Relaxed structures: InAlN2

In InAlN2, every In atom was replaced by Sc or Y. Each began in the structure of InAlN2, and the atoms and the lattice relaxed within its symmetry.

YAlN2 (C2/m), relaxed in PBEsol (VASP):
{"group": "C2/m", "cell": {"a": 11.484, "b": 3.453, "c": 6.459, "beta": 120.78}, "sites": [["Al", "4i", 0.1658, 0, 0.8274], ["N", "4i", 0.1343, 0.5, 0.9411], ["N", "4i", 0.1517, 0, 0.5326], ["Y", "4i", 0.1116, 0.5, 0.305]]}

ScAlN2 (Cm), held on the lattice of InAlN2, relaxed in PBEsol (VASP):
{"group": "Cm", "cell": {"a": 12.125, "b": 3.307, "c": 5.771, "beta": 117.74}, "sites": [["Al", "2a", 0.0036, 0.5, 0.8417], ["Al", "2a", 0.2456, 0, 0.9112], ["N", "2a", 0.0589, 0, 0.7382], ["N", "2a", 0.0609, 0.5, 0.2117], ["N", "2a", 0.2995, 0.5, 0.1135], ["N", "2a", 0.319, 0, 0.6739], ["Sc", "2a", 0.2559, 0.5, 0.4265], ["Sc", "2a", 0.4967, 0.5, 0.3232]]}
